Relaxed structures: YAuO2

Superlattices of YAuO2 and LaAuO2 were built with (0001) interfaces. Each has n planes of Y and then n of La, and n was varied. Each stands free: its atoms and lattice relaxed, so the two kinds of layer share one in-plane lattice. The two pure crystals are given unstrained, in the same structure.

LaYAu2O4 (P-3m1), 1 + 1 superlattice, relaxed in PBEsol (VASP):
{"group": "P-3m1", "cell": {"a": 3.698, "c": 11.875}, "sites": [["Au", "2d", "1/3", "2/3", 0.2564], ["La", "1a", 0, 0, 0], ["O", "2d", "1/3", "2/3", 0.0883], ["O", "2d", "1/3", "2/3", 0.4245], ["Y", "1b", 0, 0, 0.5]]}

LaYAu2O4 (P-6m2), 2 + 2 superlattice, relaxed in PBEsol (VASP):
{"group": "P-6m2", "cell": {"a": 3.698, "c": 23.753}, "sites": [["Au", "1c", "1/3", "2/3", 0], ["Au", "1d", "1/3", "2/3", 0.5], ["Au", "2i", "2/3", "1/3", 0.2562], ["La", "2g", 0, 0, 0.1281], ["O", "2h", "1/3", "2/3", 0.0839], ["O", "2h", "1/3", "2/3", 0.4158], ["O", "2i", "2/3", "1/3", 0.1722], ["O", "2i", "2/3", "1/3", 0.3403], ["Y", "2g", 0, 0, 0.378]]}
